Monoclinic Cu6SeS5 from first principles

The starting structure is that of CuS (Cmcm), with 1/6 of the S replaced by Se in one ordered arrangement.

r2SCAN: meta-GGA DFT (VASP), gave the structure
PBEsol: plane-wave DFT (Quantum ESPRESSO), relaxed for itself
PET-OMat-S: machine-learned potential, relaxed for itself

Computing times, on virtual CPUs of a shared Intel Xeon server
Method | k-points | One run
r2SCAN (VASP) | 10×10×2 | not given
r2SCAN (GPAW) | 10×10×2 | 6.2 min on 8 CPUs
PBEsol (Quantum ESPRESSO) | 10×10×2 | not given
rSCAN (VASP) | 10×10×2 | not given
PET-OMat-S | n/a | under 1 s on 1 CPU
One run is the wall time to compute the 12-atom cell from scratch, at fixed geometry with those k-points, plus any analysis of its bands, orbitals and charges, which differs between methods.

The formation energy's elemental references include the S8 molecule. The density of states is a broadened average over interpolated bands, and can be 20% or more from the value at the Fermi level itself.

Property | Method and value
Formation energy (eV/atom) | r2SCAN gives −0.282, PBEsol gives −0.223, PET-OMat-S gives −0.187
Volume per atom (Å³) | r2SCAN gives 17.17, PBEsol gives 16.60, PET-OMat-S gives 17.43
Bulk modulus (GPa) | PET-OMat-S gives 78
Density of states within 0.4 eV of E_F (states/eV per atom) | r2SCAN gives 0.34, PBEsol gives 0.35

It has no band gap in r2SCAN, and the states at the Fermi level are mainly Cu d and S p.

At 0 K, PET-OMat-S finds no imaginary vibration in a supercell of 48 atoms.

data_Cu6SeS5
_symmetry_space_group_name_H-M 'Cm'
_symmetry_Int_Tables_number 8
_cell_length_a 6.63
_cell_length_b 3.772
_cell_length_c 16.473
_cell_angle_alpha 90
_cell_angle_beta 90.02
_cell_angle_gamma 90
loop_
_atom_site_label
_atom_site_fract_x
_atom_site_fract_y
_atom_site_fract_z
S1 0.716 0 0.2451
S2 0.0023 0 0.9365
S3 0.2932 0 0.7537
S4 0.9914 0 0.0636
S5 0.0062 0 0.571
Cu1 0.6577 0 0.3822
Cu2 0.3357 0 0.8944
Cu3 0.6572 0 0.1048
Cu4 0.6231 0 0.7519
Cu5 0.3399 0 0.6124
Cu6 0.3867 0 0.2495
Se1 0.9905 0 0.4349